Relaxed structures: MgZrZn

Shear strain was applied to MgZrZn between [100] and [001]. The strain is the decrease of the right angle between them, in hundredths of a radian. Only the atoms relaxed in the strained cells.

MgZrZn (P4/nmm), relaxed in SOGGA11 (VASP):
{"group": "P4/nmm", "origin": 2, "cell": {"a": 3.176, "c": 12.35}, "sites": [["Mg", "2c", 0.25, 0.25, 0.9035], ["Zn", "2c", 0.25, 0.25, 0.2439], ["Zr", "2c", 0.25, 0.25, 0.5933]]}

MgZrZn (P4/nmm), relaxed in BLYP (VASP):
{"group": "P4/nmm", "origin": 2, "cell": {"a": 3.18, "c": 12.21}, "sites": [["Mg", "2c", 0.25, 0.25, 0.9054], ["Zn", "2c", 0.25, 0.25, 0.2389], ["Zr", "2c", 0.25, 0.25, 0.5956]]}

MgZrZn (P4/nmm), relaxed in r2SCAN+D3(BJ)-ATM (our DFT code):
{"group": "P4/nmm", "origin": 2, "cell": {"a": 3.108, "c": 11.931}, "sites": [["Mg", "2c", 0.25, 0.25, 0.9058], ["Zn", "2c", 0.25, 0.25, 0.2384], ["Zr", "2c", 0.25, 0.25, 0.5982]]}

MgZrZn (P4/nmm), +1.5% shear strain between [100] and [001], relaxed in r2SCAN (our DFT code):
{"group": "P2_1/m", "cell": {"a": 3.122, "b": 3.122, "c": 12.012, "beta": 90.86}, "sites": [["Mg", "2e", 0.2512, 0.75, 0.905], ["Zn", "2e", 0.2503, 0.75, 0.2396], ["Zr", "2e", 0.2473, 0.75, 0.5977]]}

MgZrZn (P4/nmm), +1.5% shear strain between [100] and [001], relaxed in PBEsol (our DFT code):
{"group": "P2_1/m", "cell": {"a": 3.089, "b": 3.089, "c": 11.998, "beta": 90.86}, "sites": [["Mg", "2e", 0.2516, 0.75, 0.9041], ["Zn", "2e", 0.2502, 0.75, 0.242], ["Zr", "2e", 0.2465, 0.75, 0.5967]]}

MgZrZn (P4/nmm), +1.5% shear strain between [100] and [001], relaxed in SOGGA11 (VASP):
{"group": "P2_1/m", "cell": {"a": 3.176, "b": 3.176, "c": 12.35, "beta": 90.86}, "sites": [["Mg", "2e", 0.2511, 0.75, 0.9035], ["Zn", "2e", 0.2503, 0.75, 0.244], ["Zr", "2e", 0.2472, 0.75, 0.5933]]}

MgZrZn (P4/nmm), +1.5% shear strain between [100] and [001], relaxed in BLYP (VASP):
{"group": "P2_1/m", "cell": {"a": 3.18, "b": 3.18, "c": 12.213, "beta": 90.86}, "sites": [["Mg", "2e", 0.2511, 0.75, 0.9054], ["Zn", "2e", 0.2509, 0.75, 0.2389], ["Zr", "2e", 0.2463, 0.75, 0.5957]]}

MgZrZn (P4/nmm), +1.5% shear strain between [100] and [001], relaxed in r2SCAN+D3(BJ)-ATM (our DFT code):
{"group": "P2_1/m", "cell": {"a": 3.108, "b": 3.108, "c": 11.931, "beta": 90.86}, "sites": [["Mg", "2e", 0.251, 0.75, 0.9058], ["Zn", "2e", 0.2505, 0.75, 0.2384], ["Zr", "2e", 0.2472, 0.75, 0.5982]]}

MgZrZn (P4/nmm), +1.5% shear strain between [100] and [001], relaxed in HSE06 (our DFT code):
{"group": "P2_1/m", "cell": {"a": 3.163, "b": 3.163, "c": 11.891, "beta": 90.86}, "sites": [["Mg", "2e", 0.252, 0.75, 0.9053], ["Zn", "2e", 0.2485, 0.75, 0.2405], ["Zr", "2e", 0.2494, 0.75, 0.5947]]}

MgZrZn (P4/nmm), +3% shear strain between [100] and [001], relaxed in r2SCAN (our DFT code):
{"group": "P2_1/m", "cell": {"a": 3.122, "b": 3.122, "c": 12.013, "beta": 91.72}, "sites": [["Mg", "2e", 0.2523, 0.75, 0.905], ["Zn", "2e", 0.2507, 0.75, 0.2396], ["Zr", "2e", 0.2443, 0.75, 0.5978]]}

MgZrZn (P4/nmm), +3% shear strain between [100] and [001], relaxed in PBEsol (our DFT code):
{"group": "P2_1/m", "cell": {"a": 3.09, "b": 3.089, "c": 11.999, "beta": 91.72}, "sites": [["Mg", "2e", 0.2533, 0.75, 0.9041], ["Zn", "2e", 0.2502, 0.75, 0.242], ["Zr", "2e", 0.2433, 0.75, 0.5967]]}

MgZrZn (P4/nmm), +3% shear strain between [100] and [001], relaxed in SOGGA11 (VASP):
{"group": "P2_1/m", "cell": {"a": 3.176, "b": 3.176, "c": 12.351, "beta": 91.72}, "sites": [["Mg", "2e", 0.2519, 0.75, 0.9035], ["Zn", "2e", 0.2513, 0.75, 0.2441], ["Zr", "2e", 0.2438, 0.75, 0.5933]]}

MgZrZn (P4/nmm), +3% shear strain between [100] and [001], relaxed in BLYP (VASP):
{"group": "P2_1/m", "cell": {"a": 3.18, "b": 3.18, "c": 12.214, "beta": 91.72}, "sites": [["Mg", "2e", 0.2525, 0.75, 0.9054], ["Zn", "2e", 0.2512, 0.75, 0.2388], ["Zr", "2e", 0.243, 0.75, 0.5958]]}

MgZrZn (P4/nmm), +3% shear strain between [100] and [001], relaxed in r2SCAN+D3(BJ)-ATM (our DFT code):
{"group": "P2_1/m", "cell": {"a": 3.108, "b": 3.108, "c": 11.932, "beta": 91.72}, "sites": [["Mg", "2e", 0.252, 0.75, 0.9058], ["Zn", "2e", 0.251, 0.75, 0.2384], ["Zr", "2e", 0.2441, 0.75, 0.5983]]}

MgZrZn (P4/nmm), +3% shear strain between [100] and [001], relaxed in HSE06 (our DFT code):
{"group": "P2_1/m", "cell": {"a": 3.164, "b": 3.163, "c": 11.892, "beta": 91.72}, "sites": [["Mg", "2e", 0.2548, 0.75, 0.9052], ["Zn", "2e", 0.2457, 0.75, 0.2406], ["Zr", "2e", 0.2506, 0.75, 0.5947]]}

MgZrZn (P4/nmm), +4.5% shear strain between [100] and [001], relaxed in r2SCAN (our DFT code):
{"group": "P2_1/m", "cell": {"a": 3.122, "b": 3.122, "c": 12.015, "beta": 92.58}, "sites": [["Mg", "2e", 0.2539, 0.75, 0.905], ["Zn", "2e", 0.2506, 0.75, 0.2396], ["Zr", "2e", 0.242, 0.75, 0.5979]]}

MgZrZn (P4/nmm), +4.5% shear strain between [100] and [001], relaxed in PBEsol (our DFT code):
{"group": "P2_1/m", "cell": {"a": 3.09, "b": 3.089, "c": 12.001, "beta": 92.58}, "sites": [["Mg", "2e", 0.2556, 0.75, 0.904], ["Zn", "2e", 0.2495, 0.75, 0.2421], ["Zr", "2e", 0.241, 0.75, 0.5968]]}

MgZrZn (P4/nmm), +4.5% shear strain between [100] and [001], relaxed in SOGGA11 (VASP):
{"group": "P2_1/m", "cell": {"a": 3.177, "b": 3.176, "c": 12.353, "beta": 92.58}, "sites": [["Mg", "2e", 0.253, 0.75, 0.9034], ["Zn", "2e", 0.2516, 0.75, 0.2442], ["Zr", "2e", 0.2409, 0.75, 0.5934]]}

MgZrZn (P4/nmm), +4.5% shear strain between [100] and [001], relaxed in BLYP (VASP):
{"group": "P2_1/m", "cell": {"a": 3.181, "b": 3.18, "c": 12.216, "beta": 92.58}, "sites": [["Mg", "2e", 0.2544, 0.75, 0.9054], ["Zn", "2e", 0.2508, 0.75, 0.2389], ["Zr", "2e", 0.2406, 0.75, 0.5959]]}

MgZrZn (P4/nmm), +4.5% shear strain between [100] and [001], relaxed in r2SCAN+D3(BJ)-ATM (our DFT code):
{"group": "P2_1/m", "cell": {"a": 3.109, "b": 3.108, "c": 11.934, "beta": 92.58}, "sites": [["Mg", "2e", 0.2533, 0.75, 0.9058], ["Zn", "2e", 0.2512, 0.75, 0.2384], ["Zr", "2e", 0.2417, 0.75, 0.5984]]}

MgZrZn (P4/nmm), +4.5% shear strain between [100] and [001], relaxed in HSE06 (our DFT code):
{"group": "P2_1/m", "cell": {"a": 3.164, "b": 3.163, "c": 11.894, "beta": 92.58}, "sites": [["Mg", "2e", 0.2581, 0.75, 0.905], ["Zn", "2e", 0.2427, 0.75, 0.2408], ["Zr", "2e", 0.2513, 0.75, 0.595]]}
